Relaxed structures: YLuTa2O8

In YLuTa2O8, one Ta atom in 4 (site 2 of 2) was replaced by Ti, Sn or Hf. All runs used one cell of 24 atoms, in which the atoms and the lattice relaxed.

Ti substituting for Ta (site 2 of 2) in YLuTa2O8 (P2), 1 in 4, spin-polarized, relaxed in PBEsol (VASP):
24
Lattice="4.4651 0 5.2248 -5.0414 5.3309 -0.0116 -5.0414 -5.3309 -0.0116" pbc="T T T"
O -6.417 2.978 0.05
O -6.381 -2.355 0.053
O -8.879 -0.398 0.446
O -3.821 -0.422 0.473
Ti -2.665 -1.558 1.298
Y -5.194 1.264 1.288
Y -0.135 1.264 1.307
Ta -2.665 3.741 1.298
O -6.533 -0.398 2.126
O -1.508 -0.422 2.122
O -3.954 -2.353 2.534
O -3.99 2.975 2.53
O -1.584 -2.974 2.73
O -1.604 2.385 2.689
O -4.132 0.377 3.11
O 0.914 0.365 3.119
Ta -2.959 -3.71 3.893
Lu -5.474 -1.264 3.898
Lu -0.432 -1.272 3.91
Ta -2.947 1.62 3.916
O -1.778 0.365 4.701
O 3.268 0.377 4.71
O 0.72 -2.974 5.09
O 0.739 2.385 5.131
